Tetragonal PdNiSn2 from first principles

This crystal was modelled from PdNiSi2 (Pmm2; itself made from NiSi by substitution) by replacing Si by Sn.

We optimised the atoms and lattice with plane-wave r2SCAN in VASP, keeping the symmetry. We then ran the hybrid HSE06 (VASP) and RPA@r2SCAN (VASP) on the result. For comparison we relaxed it with PBEsol (VASP).

Computing times, on virtual CPUs of a shared Intel Xeon server
Method | k-points | One run
r2SCAN (VASP) | 11×11×7 | not given
r2SCAN (GPAW) | 11×11×7 | 8.9 min on 6 CPUs
PBEsol (VASP) | 11×11×7 | not given
revTPSS (VASP) | 11×11×7 | not given
HSE06 (VASP) | 10×10×6 | not given
sX-LDA (VASP) | 10×10×6 | not given
RPA@r2SCAN (VASP) | n/a | not given
One run is the wall time to compute the 4-atom cell from scratch, at fixed geometry with those k-points, plus any analysis of its bands, orbitals and charges, which differs between methods. HSE06 (VASP) takes its exact exchange from every second k-point along each axis. sX-LDA (VASP) takes its exact exchange from every second k-point along each axis. The RPA's time for a cell covers about twenty starts of its program, on the primitive cell and several k-meshes, which count as one run.

The properties listed below are for a state with no moment on Ni. The RPA's numerical error is about 5 meV per atom in a crystal with a clear gap and 15 in one without, or at times three times that, so it doesn't resolve smaller differences. Its formation energies count from magnetic elements whose own energies can be 0.1 to 0.2 eV per atom off. The Fermi velocity is from interpolated bands, which at times puts it 10 to 20% too low. HSE06 tends to make a metal's bands too wide and its moments too large, so a GGA is often nearer to measurement. The density of states is a broadened average over interpolated bands, and can be 20% or more from the value at the Fermi level itself.

{"space_group": "P4mm (No. 99)", "abc_angstrom": [3.66, 3.66, 5.365], "angles": [90, 90, 90], "sites": [["Sn", "1a", 0, 0, 0.1781], ["Sn", "1b", 0.5, 0.5, 0.8287], ["Ni", "1b", 0.5, 0.5, 0.3315], ["Pd", "1a", 0, 0, 0.6617]]}

Property | r2SCAN | HSE06 | PBEsol | RPA@r2SCAN
Formation energy (eV/atom) | −0.187 | n/a | −0.286 | −0.266
Volume per atom (Å³) | 17.97 | n/a | 17.53 | n/a
Density of states at E_F (states/eV per atom) | 0.36 | 0.26 | 0.37 | n/a
Mean Fermi velocity (10⁵ m/s) | 6.4 | 9.0 | 6.2 | n/a

It has no band gap in r2SCAN, and the states at the Fermi level are mainly Ni d and Pd d. It has none in HSE06 or sX-LDA either.

At 0 K, the machine-learned potential SevenNet-l3i5 finds it unstable against strain.